Relaxed structures: TiSSe

One point defect at a time was put into TiSSe: Se-on-S antisite; Se vacancy; Ti vacancy (next to 6 S). The perfect cell has 24 atoms. Its lattice was held, and the atoms relaxed.

A neutral Se-on-S antisite in TiSSe (P-3m1), 24-atom cell, relaxed in PBE+D3(BJ) (VASP):
{"group": "P3m1", "cell": {"a": 6.824, "c": 11.404}, "sites": [["S", "1b", "1/3", "2/3", 0.8729], ["S", "3d", 0.3323, 0.1661, 0.8751], ["S", "3d", 0.5002, 0.0004, 0.1216], ["Se", "1a", 0, 0, 0.1358], ["Se", "1a", 0, 0, 0.6395], ["Se", "1b", "1/3", "2/3", 0.3614], ["Se", "3d", 0.0004, 0.5002, 0.64], ["Se", "3d", 0.3345, 0.1672, 0.3623], ["Ti", "1c", "2/3", "1/3", 0.5018], ["Ti", "1c", "2/3", "1/3", 0.9982], ["Ti", "3d", 0.1667, 0.3334, 0.5008], ["Ti", "3d", 0.1688, 0.3376, 0.9969]]}

A neutral Se vacancy in TiSSe (P-3m1), 24-atom cell, relaxed in PBE+D3(BJ) (VASP):
{"group": "P3m1", "cell": {"a": 6.824, "c": 11.404}, "sites": [["S", "1a", 0, 0, 0.8752], ["S", "1c", "2/3", "1/3", 0.1225], ["S", "3d", 0.0007, 0.5004, 0.8755], ["S", "3d", 0.1662, 0.3324, 0.1233], ["Se", "1c", "2/3", "1/3", 0.6438], ["Se", "3d", 0.1646, 0.3292, 0.6359], ["Se", "3d", 0.5021, 0.0041, 0.3613], ["Ti", "1b", "1/3", "2/3", 0.0006], ["Ti", "1b", "1/3", "2/3", 0.4987], ["Ti", "3d", 0.333, 0.1665, 0.9992], ["Ti", "3d", 0.3467, 0.1733, 0.5042]]}

A neutral Ti vacancy (next to 6 S) in TiSSe (P-3m1), 24-atom cell, relaxed in PBE+D3(BJ) (VASP):
{"group": "P-3m1", "cell": {"a": 6.824, "c": 11.404}, "sites": [["S", "2d", "1/3", "2/3", 0.1255], ["S", "6i", 0.1706, 0.3412, 0.8803], ["Se", "2d", "1/3", "2/3", 0.6411], ["Se", "6i", 0.1667, 0.3333, 0.3607], ["Ti", "1b", 0, 0, 0.5], ["Ti", "3e", 0, 0.5, 0], ["Ti", "3f", 0, 0.5, 0.5]]}
